Relaxed structures: Nb2S3Se

Biaxial strain was applied to a sheet of Nb2S3Se in its plane. Positive strain is tensile. Only the atoms relaxed in the strained cells.

A sheet of Nb2S3Se, relaxed in r2SCAN (VASP):
6
Lattice="5.8885 0 0 0 3.3985 0 0 0 16.3351" pbc="T T F"
Se 0.989 1.699 6.559
S 3.919 0 6.679
Nb 3.017 1.699 8.25
Nb 5.814 0 8.261
S 1.003 1.699 9.734
S 3.905 0 9.829

A sheet of Nb2S3Se, relaxed in PBE (CP2K):
6
Lattice="5.8644 0 0 0 3.3868 0 0 0 16.3351" pbc="T T F"
Se 0.98 1.693 6.523
S 3.906 0 6.688
Nb 5.824 0 8.261
Nb 2.974 1.693 8.256
S 3.9 0 9.828
S 0.987 1.693 9.756

A sheet of Nb2S3Se, +1.2% biaxial strain in its plane, relaxed in PBEsol (GPAW):
6
Lattice="5.8385 0 0 0 3.3666 0 0 0 16.3351" pbc="T T F"
Se 0.976 1.683 6.557
S 3.889 0 6.701
Nb 5.788 0 8.264
Nb 2.969 1.683 8.251
S 0.987 1.683 9.73
S 3.879 0 9.808

A sheet of Nb2S3Se, +1.2% biaxial strain in its plane, relaxed in LDA (VASP):
6
Lattice="5.8065 0 0 0 3.3487 0 0 0 16.3351" pbc="T T F"
Se 0.971 1.674 6.565
S 3.869 0 6.704
Nb 2.957 1.674 8.249
Nb 5.754 0 8.266
S 0.982 1.674 9.723
S 3.855 0 9.804

A sheet of Nb2S3Se, +1.2% biaxial strain in its plane, relaxed in r2SCAN (VASP):
6
Lattice="5.9583 0 0 0 3.4402 0 0 0 16.3351" pbc="T T F"
Se 1.001 1.72 6.573
S 3.966 0 6.69
Nb 3.055 1.72 8.249
Nb 5.88 0 8.264
S 1.018 1.72 9.719
S 3.949 0 9.817

A sheet of Nb2S3Se, +1.2% biaxial strain in its plane, relaxed in PBE (CP2K):
6
Lattice="5.9345 0 0 0 3.4271 0 0 0 16.3351" pbc="T T F"
Se 0.992 1.714 6.539
S 3.953 0 6.697
Nb 5.886 0 8.264
Nb 3.017 1.714 8.254
S 1.001 1.714 9.738
S 3.943 0 9.819

A sheet of Nb2S3Se, +2.4% biaxial strain in its plane, relaxed in PBEsol (GPAW):
6
Lattice="5.9077 0 0 0 3.4065 0 0 0 16.3351" pbc="T T F"
Se 0.988 1.703 6.573
S 3.936 0 6.711
Nb 5.85 0 8.267
Nb 3.011 1.703 8.25
S 1.001 1.703 9.713
S 3.922 0 9.798

A sheet of Nb2S3Se, +2.4% biaxial strain in its plane, relaxed in LDA (VASP):
6
Lattice="5.8754 0 0 0 3.3884 0 0 0 16.3351" pbc="T T F"
Se 0.982 1.694 6.581
S 3.916 0 6.714
Nb 2.997 1.694 8.248
Nb 5.817 0 8.27
S 0.997 1.694 9.706
S 3.897 0 9.793

A sheet of Nb2S3Se, +2.4% biaxial strain in its plane, relaxed in r2SCAN (VASP):
6
Lattice="6.0289 0 0 0 3.481 0 0 0 16.3351" pbc="T T F"
Se 1.012 1.741 6.585
S 4.014 0 6.701
Nb 3.093 1.741 8.249
Nb 5.946 0 8.266
S 1.033 1.741 9.705
S 3.995 0 9.806

A sheet of Nb2S3Se, +2.4% biaxial strain in its plane, relaxed in PBE (CP2K):
6
Lattice="6.0048 0 0 0 3.4677 0 0 0 16.3351" pbc="T T F"
Se 1.004 1.734 6.554
S 4.001 0 6.706
Nb 5.95 0 8.268
Nb 3.058 1.734 8.253
S 1.016 1.734 9.721
S 3.987 0 9.809

A sheet of Nb2S3Se, +4.8% biaxial strain in its plane, relaxed in PBEsol (GPAW):
6
Lattice="6.0462 0 0 0 3.4864 0 0 0 16.3351" pbc="T T F"
Se 1.009 1.743 6.6
S 4.032 0 6.73
Nb 3.088 1.743 8.246
Nb 5.979 0 8.277
S 1.031 1.743 9.682
S 4.007 0 9.776

A sheet of Nb2S3Se, +4.8% biaxial strain in its plane, relaxed in LDA (VASP):
6
Lattice="6.0131 0 0 0 3.4678 0 0 0 16.3351" pbc="T T F"
Se 1.003 1.734 6.609
S 4.011 0 6.734
Nb 3.074 1.734 8.244
Nb 5.944 0 8.28
S 1.027 1.734 9.674
S 3.982 0 9.771

A sheet of Nb2S3Se, +4.8% biaxial strain in its plane, relaxed in r2SCAN (VASP):
6
Lattice="6.1702 0 0 0 3.5626 0 0 0 16.3351" pbc="T T F"
Se 1.034 1.781 6.608
S 4.11 0 6.722
Nb 3.168 1.781 8.247
Nb 6.078 0 8.273
S 1.062 1.781 9.678
S 4.086 0 9.784

A sheet of Nb2S3Se, +4.8% biaxial strain in its plane, relaxed in PBE (CP2K):
6
Lattice="6.1456 0 0 0 3.549 0 0 0 16.3351" pbc="T T F"
Se 1.025 1.775 6.58
S 4.097 0 6.726
Nb 6.082 0 8.278
Nb 3.136 1.775 8.25
S 1.043 1.775 9.691
S 4.077 0 9.787
